ZrSnH2 (Pmm2)

ZrSnH2 was derived from ZrTiH2 (Pmm2; itself made from TiH by substitution) by replacing Ti by Sn.

Method
VASP relaxed the cell in PBE, with PBE PAW potentials (H, Zr_sv, Sn_d), a 520 eV cutoff, Gaussian smearing of 0.1 eV. A copy was also relaxed with the machine-learned potential PET-OMat-S.

Computing times, on virtual CPUs of a shared server
Method | k-points | One run
PBE (VASP) | 10×10×2 | 2.8 min on 4 CPUs
TPSS (VASP) | 10×10×2 | 32 min on 6 CPUs
PET-OMat-S | n/a | under 1 s on 1 CPU
One run is the wall time to compute the 12-atom cell from scratch, at fixed geometry with those k-points, plus any analysis of its bands, orbitals and charges, which differs between methods.

An atom moved by 0.9 Å as the cell relaxed, so its bonds may not be those that it was built with. A machine-learned potential finds that this structure, once disturbed, distorts and gains at least 214 meV per atom. The density of states is a broadened average over interpolated bands, and can be 20% or more from the value at the Fermi level itself.

Structure
The crystal is orthorhombic (Pmm2). Its primitive cell in extended XYZ format, in Å:
12
Lattice="3.3641 0 0 0 3.3205 0 0 0 16.4108" pbc="T T T"
H 0 0 2.189
H 0 0 4.617
H 0 0 6.901
H 0 0 9.073
H 0 0 12.39
H 0 0 14.474
Sn 1.682 0 3.203
Sn 0 1.66 15.842
Sn 0 1.66 10.792
Zr 1.682 0 8.108
Zr 0 1.66 5.718
Zr 1.682 0 13.364

Properties
Property | PBE | PET-OMat-S
Formation energy (eV/atom) | 0.020 | −0.011
Volume per atom (Å³) | 15.28 | 14.93
Density of states within 0.4 eV of E_F (states/eV per atom) | 0.35 | n/a

It has no band gap in PBE, and the states at the Fermi level are mainly Zr d.

Stability
At 0 K, PET-OMat-S finds it unstable, with imaginary vibration at the zone centre (down to 62i cm⁻¹).